Relaxed structures: CdZn3O4

In CdZn3O4, one Zn atom in 12 (site 2 of 2) was replaced by Al or Ni. All runs used one cell of 32 atoms, in which the atoms and the lattice relaxed.

CdZn3O4 (Pmm2), relaxed in r2SCAN (VASP):
{"group": "Pmm2", "cell": {"a": 3.299, "b": 6.68, "c": 4.673}, "sites": [["Cd", "1a", 0, 0, 0.0063], ["O", "1c", 0.5, 0, 0.6961], ["O", "1d", 0.5, 0.5, 0.7613], ["O", "2g", 0, 0.2719, 0.2669], ["Zn", "1b", 0, 0.5, 0.9997], ["Zn", "2h", 0.5, 0.2624, 0.5014]]}

Al substituting for Zn (site 2 of 2) in CdZn3O4 (Pmm2), 1 in 12, relaxed in r2SCAN (VASP):
{"group": "Fmm2", "cell": {"a": 13.157, "b": 13.465, "c": 9.25}, "sites": [["Al", "4a", 0, 0, 0.7465], ["Cd", "8b", 0.25, 0.25, 0.2467], ["Cd", "8c", 0, 0.2485, 0.2442], ["O", "8c", 0, 0.1047, 0.6288], ["O", "8c", 0, 0.1124, 0.1163], ["O", "8d", 0.113, 0, 0.8569], ["O", "8d", 0.1259, 0, 0.3723], ["O", "16e", 0.1236, 0.2491, 0.4044], ["O", "16e", 0.2484, 0.113, 0.1158], ["Zn", "4a", 0, 0, 0.2523], ["Zn", "8d", 0.2494, 0, 0.2497], ["Zn", "16e", 0.1239, 0.1193, 0.9976], ["Zn", "16e", 0.1259, 0.119, 0.5]]}

Al substituting for Zn (site 2 of 2) in CdZn3O4 (Pmm2), 1 in 12, relaxed in PBEsol (Quantum ESPRESSO):
{"group": "Fmm2", "cell": {"a": 13.112, "b": 13.395, "c": 9.246}, "sites": [["Al", "4a", 0, 0, 0.7475], ["Cd", "8b", 0.25, 0.25, 0.2466], ["Cd", "8c", 0, 0.2486, 0.2447], ["O", "8c", 0, 0.1055, 0.6284], ["O", "8c", 0, 0.1131, 0.1163], ["O", "8d", 0.1139, 0, 0.8584], ["O", "8d", 0.1257, 0, 0.372], ["O", "16e", 0.1238, 0.2492, 0.4031], ["O", "16e", 0.2489, 0.1134, 0.1161], ["Zn", "4a", 0, 0, 0.2516], ["Zn", "8d", 0.2494, 0, 0.2499], ["Zn", "16e", 0.1243, 0.1197, 0.9982], ["Zn", "16e", 0.1255, 0.1192, 0.4997]]}

Ni substituting for Zn (site 2 of 2) in CdZn3O4 (Pmm2), 1 in 12, spin-polarized, relaxed in r2SCAN (VASP):
{"group": "Fmm2", "cell": {"a": 13.076, "b": 13.239, "c": 9.487}, "sites": [["Cd", "8b", 0.25, 0.25, 0.2475], ["Cd", "8c", 0, 0.2439, 0.2459], ["Ni", "4a", 0, 0, 0.2476], ["O", "8c", 0, 0.1092, 0.1107], ["O", "8c", 0, 0.1162, 0.6221], ["O", "8d", 0.1205, 0, 0.3732], ["O", "8d", 0.1276, 0, 0.8666], ["O", "16e", 0.1245, 0.2488, 0.4012], ["O", "16e", 0.2489, 0.1139, 0.1169], ["Zn", "4a", 0, 0, 0.7521], ["Zn", "8d", 0.2455, 0, 0.2508], ["Zn", "16e", 0.124, 0.1189, 0.5031], ["Zn", "16e", 0.126, 0.1188, 0.9955]]}

Ni substituting for Zn (site 2 of 2) in CdZn3O4 (Pmm2), 1 in 12, spin-polarized, relaxed in PBEsol (Quantum ESPRESSO):
{"group": "Fmm2", "cell": {"a": 13.068, "b": 13.238, "c": 9.403}, "sites": [["Cd", "8b", 0.25, 0.25, 0.2474], ["Cd", "8c", 0, 0.2466, 0.2458], ["Ni", "4a", 0, 0, 0.2495], ["O", "8c", 0, 0.109, 0.1156], ["O", "8c", 0, 0.1155, 0.6196], ["O", "8d", 0.1206, 0, 0.3701], ["O", "8d", 0.1267, 0, 0.8681], ["O", "16e", 0.1243, 0.2496, 0.4011], ["O", "16e", 0.2494, 0.1141, 0.1167], ["Zn", "4a", 0, 0, 0.7512], ["Zn", "8d", 0.2475, 0, 0.2504], ["Zn", "16e", 0.1244, 0.1193, 0.5014], ["Zn", "16e", 0.1257, 0.1188, 0.9971]]}
